Orthorhombic MoIrSi from first principles

This crystal was built from MoCoSi (Pnma) by replacing Co by Ir.

Method
Our DFT code relaxed the cell in r2SCAN, with our DFT code's soft PAW datasets, plane waves to 500 eV, Gaussian smearing of 0.1 eV. That geometry also served for the hybrid HSE06 (our DFT code) and the hybrid HSEsol+SOC (our DFT code). A copy was also relaxed with PBEsol (our DFT code).

Computing times, on virtual CPUs of a shared AMD EPYC server
Method | k-points | One run
r2SCAN (our DFT code) | 5×9×5 | 77 s on 1 CPU
r2SCAN (VASP) | 5×9×5 | not given
PBEsol (our DFT code) | 5×9×5 | 43 s on 1 CPU
mBEEF (VASP) | 5×9×5 | not given
LAK (VASP) | 5×9×5 | not given
HSE06 (our DFT code) | 5×9×5 | 54 s on 8 CPUs
HSEsol+SOC (our DFT code) | 5×9×5 | 4 min on 16 CPUs
One run is the wall time to compute the 12-atom cell from scratch, at fixed geometry with those k-points, plus any analysis of its bands, orbitals and charges, which differs between methods.

HSE06 tends to make a metal's bands too wide and its moments too large, so a GGA is often nearer to measurement. HSEsol+SOC tends to make a metal's bands too wide and its moments too large, so a GGA is often nearer to measurement. HSEsol is HSE06's screened hybrid on PBEsol in place of PBE. The density of states is a broadened average over interpolated bands, and can be 20% or more from the value at the Fermi level itself.

Structure
data_MoIrSi
_symmetry_space_group_name_H-M 'Pnma'
_symmetry_Int_Tables_number 62
_cell_length_a 6.182
_cell_length_b 3.868
_cell_length_c 7.079
_cell_angle_alpha 90
_cell_angle_beta 90
_cell_angle_gamma 90
loop_
_atom_site_label
_atom_site_fract_x
_atom_site_fract_y
_atom_site_fract_z
Si1 0.2602 0.25 0.121
Ir1 0.1453 0.25 0.4365
Mo1 0.0268 0.25 0.8303

Properties
Property | Method and value
Formation energy (eV/atom) | r2SCAN gives −0.544, PBEsol gives −0.562
Volume per atom (Å³) | r2SCAN gives 14.11, PBEsol gives 13.96
Bulk modulus (GPa) | PBEsol gives 283
Density of states within 0.4 eV of E_F (states/eV per atom) | r2SCAN gives 0.68, HSE06 gives 0.53, PBEsol gives 0.71, HSEsol+SOC gives 0.54
Shear modulus (GPa) | PBEsol gives 115
Debye temperature from elasticity (K) | PBEsol gives 419

It has no band gap in r2SCAN, and the states at the Fermi level are mainly Mo d. It has none in HSE06 or HSEsol+SOC either.

Stability
At 0 K, the machine-learned potential PET-OMat-S finds no imaginary vibration in a supercell of 48 atoms.